Relaxed structures: Ti2CrN3

In Ti2CrN3, a fraction x of the Cr atoms was replaced by W. Every composition used one cell of 12 atoms with 2 of these sites, and the atoms and the lattice relaxed.

Ti2CrN3 (C2/m), spin-polarized, relaxed in PBE (VASP):
{"group": "C2/m", "cell": {"a": 5.168, "b": 8.886, "c": 2.986, "beta": 125.26}, "sites": [["Cr", "2a", 0, 0, 0], ["N", "2d", 0, 0.5, 0.5], ["N", "4h", 0, 0.1643, 0.5], ["Ti", "4g", 0, 0.3387, 0]]}

Ti2WN3 (C2/m), relaxed in PBE (VASP):
{"group": "C2/m", "cell": {"a": 5.22, "b": 9.179, "c": 2.996, "beta": 125.01}, "sites": [["N", "2d", 0, 0.5, 0.5], ["N", "4h", 0, 0.1727, 0.5], ["Ti", "4g", 0, 0.3392, 0], ["W", "2a", 0, 0, 0]]}
